Cubic Mn4C from first principles

Mn4C was derived from Mn4N (Pm-3m) by replacing N by C.

Our DFT code relaxed the cell in PBE, with our DFT code's soft PAW datasets, plane waves to 420 eV, Gaussian smearing of 0.1 eV. A copy was also relaxed with the machine-learned potential PET-OMat-S and r2SCAN (VASP).

Computing times, on virtual CPUs of a shared Intel Xeon (Granite Rapids) server
Method | k-points | One run
PBE (our DFT code) | 10×10×10 | 2.4 min on 1 CPU
r2SCAN (VASP) | 10×10×10 | not given
PET-OMat-S | n/a | under 1 s on 1 CPU
One run is the wall time to compute the 5-atom cell from scratch, at fixed geometry with those k-points, plus any analysis of its bands, orbitals and charges, which differs between methods.

The density of states is a broadened average over interpolated bands, and can be 20% or more from the value at the Fermi level itself. The formation energy's elemental references include diamond-cubic C and antiferromagnetic fcc Mn. Bulk Mn4C was computed with parallel spins. At its relaxed geometry under PBE, the lower of two antiparallel starts ends about 105 meV per magnetic atom higher, and no other order was tried.

data_Mn4C
_symmetry_space_group_name_H-M 'Pm-3m'
_symmetry_Int_Tables_number 221
_cell_length_a 3.772
_cell_length_b 3.772
_cell_length_c 3.772
_cell_angle_alpha 90
_cell_angle_beta 90
_cell_angle_gamma 90
loop_
_atom_site_label
_atom_site_fract_x
_atom_site_fract_y
_atom_site_fract_z
C1 0.5 0.5 0.5
Mn1 0 0 0
Mn2 0 0.5 0.5

At 0 K, PET-OMat-S finds no imaginary vibration in a supercell of 40 atoms.

Property | Method and value
Formation energy (eV/atom) | PET-OMat-S gives −0.051
Spin moment per atom (μB) | r2SCAN gives 2.82
Volume per atom (Å³) | PET-OMat-S gives 10.78
Bulk modulus (GPa) | PET-OMat-S gives 226
Density of states at E_F (states/eV per atom) | r2SCAN gives 0.98

The hybrid HSE06 in our DFT code has no result, as its electronic state failed the program's own checks.